Relaxed structures: CsLaCdTe3

One point defect at a time was put into CsLaCdTe3: Te vacancy (4-fold site); Te vacancy (5-fold site); La vacancy. The perfect cell has 36 atoms. Its lattice was held, and the atoms relaxed.

CsLaCdTe3 (Cmcm), relaxed in N12 (VASP):
{"group": "Cmcm", "cell": {"a": 4.653, "b": 17.151, "c": 12.062}, "sites": [["Cd", "4c", 0, 0.4685, 0.75], ["Cs", "4c", 0, 0.249, 0.25], ["La", "4a", 0, 0, 0], ["Te", "4c", 0, 0.0681, 0.75], ["Te", "8f", 0, 0.3779, 0.5568]]}

A neutral Te vacancy (4-fold site) in CsLaCdTe3 (Cmcm), 36-atom cell, relaxed in r2SCAN (our DFT code):
{"group": "Amm2", "cell": {"a": 12.307, "b": 14.097, "c": 17.032}, "sites": [["Cd", "2a", 0, 0, 0.8695], ["Cd", "2b", 0.5, 0, 0.803], ["Cd", "4d", 0, 0.1667, 0.3716], ["Cd", "4e", 0.5, 0.1064, 0.2956], ["Cs", "2a", 0, 0, 0.589], ["Cs", "2b", 0.5, 0, 0.0684], ["Cs", "4d", 0, 0.1669, 0.0843], ["Cs", "4e", 0.5, 0.1702, 0.5853], ["La", "4c", 0.2412, 0, 0.3294], ["La", "8f", 0.2541, 0.1682, 0.8336], ["Te", "2a", 0, 0, 0.2662], ["Te", "4c", 0.1935, 0, 0.9575], ["Te", "4c", 0.309, 0, 0.7097], ["Te", "4d", 0, 0.1687, 0.77], ["Te", "4e", 0.5, 0.1768, 0.894], ["Te", "8f", 0.1947, 0.1633, 0.4588], ["Te", "8f", 0.3109, 0.1632, 0.2096]]}

A neutral Te vacancy (4-fold site) in CsLaCdTe3 (Cmcm), 36-atom cell, relaxed in PBEsol (our DFT code):
{"group": "Amm2", "cell": {"a": 12.033, "b": 13.841, "c": 16.69}, "sites": [["Cd", "2a", 0, 0, 0.8675], ["Cd", "2b", 0.5, 0, 0.8047], ["Cd", "4d", 0, 0.1661, 0.3701], ["Cd", "4e", 0.5, 0.1094, 0.299], ["Cs", "2a", 0, 0, 0.5874], ["Cs", "2b", 0.5, 0, 0.0699], ["Cs", "4d", 0, 0.1663, 0.0829], ["Cs", "4e", 0.5, 0.1699, 0.5868], ["La", "4c", 0.2419, 0, 0.3306], ["La", "8f", 0.253, 0.1684, 0.8332], ["Te", "2a", 0, 0, 0.2633], ["Te", "4c", 0.1944, 0, 0.959], ["Te", "4c", 0.3081, 0, 0.708], ["Te", "4d", 0, 0.1689, 0.7662], ["Te", "4e", 0.5, 0.1795, 0.8961], ["Te", "8f", 0.1954, 0.1639, 0.461], ["Te", "8f", 0.3097, 0.1629, 0.2079]]}

A neutral Te vacancy (4-fold site) in CsLaCdTe3 (Cmcm), 36-atom cell, relaxed in N12 (VASP):
{"group": "Amm2", "cell": {"a": 12.062, "b": 13.958, "c": 17.151}, "sites": [["Cd", "2a", 0, 0, 0.8648], ["Cd", "2b", 0.5, 0, 0.8094], ["Cd", "4d", 0, 0.1664, 0.3664], ["Cd", "4e", 0.5, 0.1084, 0.2989], ["Cs", "2a", 0, 0, 0.5859], ["Cs", "2b", 0.5, 0, 0.071], ["Cs", "4d", 0, 0.1667, 0.0814], ["Cs", "4e", 0.5, 0.1709, 0.5897], ["La", "4c", 0.2412, 0, 0.3302], ["La", "8f", 0.2537, 0.1679, 0.8337], ["Te", "2a", 0, 0, 0.2632], ["Te", "4c", 0.1938, 0, 0.9547], ["Te", "4c", 0.3094, 0, 0.7132], ["Te", "4d", 0, 0.1684, 0.7668], ["Te", "4e", 0.5, 0.1781, 0.8972], ["Te", "8f", 0.1947, 0.1635, 0.456], ["Te", "8f", 0.3091, 0.1632, 0.2122]]}

A neutral Te vacancy (5-fold site) in CsLaCdTe3 (Cmcm), 36-atom cell, relaxed in r2SCAN (our DFT code):
35
Lattice="7.0485 -8.5158 0 -7.0485 -8.5158 0 0 0 -12.3075" pbc="T T T"
La 2.349 -8.555 -12.275
Te -4.699 -6.387 -11.582
Te -0.021 -6.438 -11.592
Te 4.72 -6.438 -11.592
Cs 2.349 -4.205 -9.524
Cs -0.013 -12.715 -9.266
Cs -2.336 -4.199 -9.266
Te 2.349 -9.618 -9.176
Cd -0.008 -7.893 -9.196
Cd 4.707 -7.893 -9.196
Cd -4.699 -7.848 -9.196
Te -2.38 -9.595 -9.125
Te 0.031 -1.079 -9.125
Te -4.699 -6.328 -6.822
Te 0.048 -6.335 -6.839
Te 4.651 -6.335 -6.839
La -0.055 -16.871 -6.074
La 2.349 -8.539 -6.099
La -2.294 -8.356 -6.074
Te -0.067 -10.611 -5.427
Te 4.766 -10.611 -5.427
Cd -4.699 -9.459 -3.756
Cs 2.349 -12.841 -3.052
Te -0.018 -15.925 -3.023
Cs -2.327 -12.851 -2.985
Cd -0.029 -9.12 -3.025
Cd 4.728 -9.12 -3.025
Te -2.332 -7.409 -3.023
Te 2.349 -7.435 -3.038
Cs -0.022 -4.335 -2.985
Te -4.699 -10.594 -0.919
Te -0.001 -10.675 -0.671
Te 4.7 -10.675 -0.671
La -7.001 -8.561 -0.017
La -2.397 -8.561 -0.017

A neutral Te vacancy (5-fold site) in CsLaCdTe3 (Cmcm), 36-atom cell, relaxed in PBEsol (our DFT code):
35
Lattice="6.9206 -8.3448 0 -6.9206 -8.3448 0 0 0 -12.0326" pbc="T T T"
La 2.307 -8.393 -11.998
Te -0.02 -6.286 -11.348
Te 4.634 -6.286 -11.348
Te -4.614 -6.232 -11.342
Cs 2.307 -4.149 -9.297
Cs -0.015 -12.489 -9.071
Cs -2.292 -4.144 -9.071
Te 2.307 -9.486 -8.964
Cd -0.002 -7.76 -8.987
Cd 4.616 -7.76 -8.987
Cd -4.614 -7.711 -8.992
Te -2.336 -9.458 -8.915
Te 0.029 -1.113 -8.915
Te -4.614 -6.156 -6.665
Te 0.047 -6.175 -6.673
Te 4.567 -6.175 -6.673
La 2.307 -8.362 -5.957
La -0.046 -16.531 -5.942
La -2.261 -8.186 -5.942
Te -0.068 -10.419 -5.323
Te 4.682 -10.419 -5.323
Cd -4.614 -9.23 -3.652
Cs 2.307 -12.55 -3
Cd -0.033 -8.908 -2.957
Cd 4.646 -8.908 -2.957
Te 2.307 -7.227 -2.962
Te 0.006 -15.56 -2.941
Cs -2.283 -12.57 -2.943
Te -2.313 -7.215 -2.941
Cs -0.024 -4.226 -2.943
Te -4.614 -10.415 -0.898
Te -0.001 -10.498 -0.651
Te 4.615 -10.498 -0.651
La -2.35 -8.399 0
La 0.043 -0.055 0

A neutral Te vacancy (5-fold site) in CsLaCdTe3 (Cmcm), 36-atom cell, relaxed in N12 (VASP):
35
Lattice="6.9791 -8.5756 0 -6.9791 -8.5756 0 0 0 -12.0622" pbc="T T T"
La 2.326 -8.607 -12.026
Te -4.653 -6.48 -11.362
Te -0.024 -6.533 -11.366
Te 4.677 -6.533 -11.366
Cs 2.326 -4.266 -9.369
Cs -0.012 -12.853 -9.09
Cs -2.314 -4.277 -9.09
Te 2.326 -9.741 -8.99
Cd -4.653 -7.968 -9.013
Cd -0.001 -8.03 -9.01
Cd 4.654 -8.03 -9.01
Te -2.356 -9.706 -8.935
Te 0.03 -1.13 -8.935
Te -4.653 -6.417 -6.676
Te 0.065 -6.414 -6.708
Te 4.588 -6.414 -6.708
La -0.075 -16.97 -5.964
La 2.326 -8.593 -5.974
La -2.251 -8.394 -5.964
Te -0.067 -10.626 -5.323
Te 4.719 -10.626 -5.323
Cd -4.653 -9.49 -3.7
Te -0.002 -16.003 -2.956
Cs 2.326 -12.885 -2.994
Cd -0.022 -9.095 -2.962
Cd 4.675 -9.095 -2.962
Te -2.324 -7.427 -2.956
Te 2.326 -7.422 -2.974
Cs -2.283 -12.907 -2.905
Cs -0.043 -4.331 -2.905
Te -4.653 -10.635 -0.888
Te 0.005 -10.697 -0.654
Te 4.648 -10.697 -0.654
La -6.934 -8.628 -0.009
La -2.371 -8.628 -0.009

A neutral La vacancy in CsLaCdTe3 (Cmcm), 36-atom cell, spin-polarized, relaxed in r2SCAN (our DFT code):
{"group": "C2/m", "cell": {"a": 17.032, "b": 14.097, "c": 12.307, "beta": 90.0}, "sites": [["Cd", "4i", 0.0376, 0.5, 0.2554], ["Cd", "8j", 0.022, 0.1596, 0.2487], ["Cs", "4i", 0.2426, 0, 0.2367], ["Cs", "8j", 0.2472, 0.1677, 0.7377], ["La", "2c", 0, 0, 0.5], ["La", "4g", 0, 0.3442, 0], ["La", "4h", 0, 0.3326, 0.5], ["Te", "4i", 0.0792, 0, 0.7347], ["Te", "4i", 0.1256, 0.5, 0.4472], ["Te", "4i", 0.1315, 0.5, 0.064], ["Te", "8j", 0.0677, 0.3384, 0.7503], ["Te", "8j", 0.0853, 0.1459, 0.0375], ["Te", "8j", 0.1228, 0.1679, 0.4309]]}

A neutral La vacancy in CsLaCdTe3 (Cmcm), 36-atom cell, spin-polarized, relaxed in PBEsol (our DFT code):
{"group": "C2/m", "cell": {"a": 16.69, "b": 13.841, "c": 12.033, "beta": 90.0}, "sites": [["Cd", "4i", 0.0369, 0.5, 0.255], ["Cd", "8j", 0.0228, 0.1614, 0.25], ["Cs", "4i", 0.2403, 0, 0.2361], ["Cs", "8j", 0.2477, 0.1674, 0.7379], ["La", "2c", 0, 0, 0.5], ["La", "4g", 0, 0.3433, 0], ["La", "4h", 0, 0.3328, 0.5], ["Te", "4i", 0.0802, 0, 0.738], ["Te", "4i", 0.1275, 0.5, 0.4484], ["Te", "4i", 0.1334, 0.5, 0.0624], ["Te", "8j", 0.0706, 0.3386, 0.7502], ["Te", "8j", 0.086, 0.1423, 0.0355], ["Te", "8j", 0.1252, 0.1678, 0.4342]]}

A neutral La vacancy in CsLaCdTe3 (Cmcm), 36-atom cell, spin-polarized, relaxed in N12 (VASP):
{"group": "C2/m", "cell": {"a": 17.151, "b": 13.958, "c": 12.062, "beta": 90.0}, "sites": [["Cd", "4i", 0.0321, 0.5, 0.2552], ["Cd", "8j", 0.0183, 0.161, 0.2508], ["Cs", "4i", 0.2395, 0, 0.2375], ["Cs", "8j", 0.2489, 0.166, 0.7342], ["La", "2c", 0, 0, 0.5], ["La", "4g", 0, 0.3437, 0], ["La", "4h", 0, 0.3329, 0.5], ["Te", "4i", 0.0812, 0, 0.7345], ["Te", "4i", 0.1222, 0.5, 0.4475], ["Te", "4i", 0.1284, 0.5, 0.0647], ["Te", "8j", 0.0713, 0.3382, 0.7502], ["Te", "8j", 0.0823, 0.1451, 0.0373], ["Te", "8j", 0.1204, 0.1682, 0.4323]]}
